Crystal record: K4ZnNiSe4 (C2/m)

This crystal was modelled from K2NiSe2 (Immm) by replacing 50% of the Ni by Zn in an ordered pattern.

Method
We optimised the atoms and lattice with plane-wave HSE06 in our DFT code, keeping the symmetry. We then ran LDA+U (Quantum ESPRESSO; U = 5 eV on Ni 3d and 7 eV on Zn 3d with atomic projectors) on the result. For comparison we relaxed it with r2SCAN (our DFT code) and the machine-learned potential SevenNet-l3i5.

Computing times, on virtual CPUs of a shared Intel Xeon server
Method | k-points | One run
HSE06 (our DFT code) | 4×4×4 | 3.9 min on 4 CPUs
r2SCAN (our DFT code) | 4×4×4 | 2.6 min on 1 CPU
LDA+U (Quantum ESPRESSO) | 4×4×4 | not given
LAK (VASP) | 4×4×4 | not given
TASK (GPAW) | 4×4×4 | not given
RS-DDH (VASP) | 2×2×2 | not given
SevenNet-l3i5 | n/a | under 1 s on 1 CPU
One run is the wall time to compute the 10-atom cell from scratch, at fixed geometry with those k-points, plus any analysis of its bands, orbitals and charges, which differs between methods. One run of RS-DDH (VASP) leaves out the run for its permittivity.

The properties listed below are for a state with no moment on Ni.

Structure
The crystal is monoclinic (C2/m). Its primitive cell in fractional coordinates:
a, b, c = 6.43, 6.43, 7.404 Å; α, β, γ = 106.72°, 106.72°, 72.61°
K 0.313 0.313 0.1495
K 0.3093 0.3093 0.6624
K 0.687 0.687 0.3505
K 0.6907 0.6907 0.8376
Zn 0 0 0.25
Ni 0 0 0.75
Se 0.2099 0.78 0.5117
Se 0.22 0.7901 0.9883
Se 0.78 0.2099 0.5117
Se 0.7901 0.22 0.9883

Properties
Band gap (eV): HSE06 gives 1.29, r2SCAN gives 0.52, LDA+U gives 0.28
Formation energy (eV/atom): HSE06 gives −0.975, r2SCAN gives −0.990, SevenNet-l3i5 gives −0.864
Volume per atom (Å³): HSE06 gives 27.28, r2SCAN gives 26.87, SevenNet-l3i5 gives 27.84
Bulk modulus (GPa): SevenNet-l3i5 gives 26
Harmonic-mean electron mass (m_e): r2SCAN gives 0.796
Shear modulus (GPa): SevenNet-l3i5 gives 12
Debye temperature from elasticity (K): SevenNet-l3i5 gives 202

In HSE06 the gap is indirect. The hybrid RS-DDH in the program VASP disagrees on the band gap, giving 1.62 eV.

Stability
At 0 K, HSE06 finds no imaginary vibration at the zone centre.